Computed properties of Nb3Se5S (Cm)

This crystal was built from NbSe2 (R3m) by replacing 16.7% of the Se by S in an ordered pattern.

How was it computed?
PBE+D3(BJ): plane-wave DFT (VASP), gave the structure

Computing times, on virtual CPUs of a shared server
Method | k-points | One run
PBE+D3(BJ) (VASP) | 7×7×5 | 3.1 min on 2 CPUs
One run is the wall time to compute the 9-atom cell from scratch, at fixed geometry with those k-points, plus any analysis of its bands, orbitals and charges, which differs between methods.

The density of states is a broadened average over interpolated bands, and can be 20% or more from the value at the Fermi level itself. The orbitals' densities at the program's own Fermi level add up to more than the PBE+D3(BJ) density of states. Two such values in three are over 10% too low, and some by half. The formation energy's elemental references include the S8 molecule. The k-mesh alone can make changes of about 3% in the density of states, so its trend here is hardly resolved.

Where are the atoms?
The crystal is monoclinic (Cm). Its primitive cell in JSON:
{"lattice_angstrom": [[0.0002, 5.8908, -0.0044], [5.1017, -2.9452, -0.0044], [-1.6928, -0.9773, -6.1559]], "species": ["S", "Se", "Se", "Se", "Se", "Se", "Nb", "Nb", "Nb"], "fractional": [[0.2501, 0.9168, 0.7481], [0.5744, 0.5749, 0.7213], [0.9082, 0.2411, 0.7213], [0.7555, 0.755, 0.2672], [0.0883, 0.4221, 0.2672], [0.4234, 0.09, 0.2748], [0.6602, 0.9979, 0.9932], [0.0015, 0.6682, 0.9927], [0.3313, 0.3269, 0.9932]]}

What does the calculation predict?
Property | PBE+D3(BJ)
Formation energy (eV/atom) | −0.907
Volume per atom (Å³) | 20.57
Density of states within 0.4 eV of E_F (states/eV per atom) | 0.70

It has no band gap in PBE+D3(BJ), and the states at the Fermi level are mainly Nb d. The tight-binding model GFN1-xTB has no result, as it relaxes the crystal to another structure.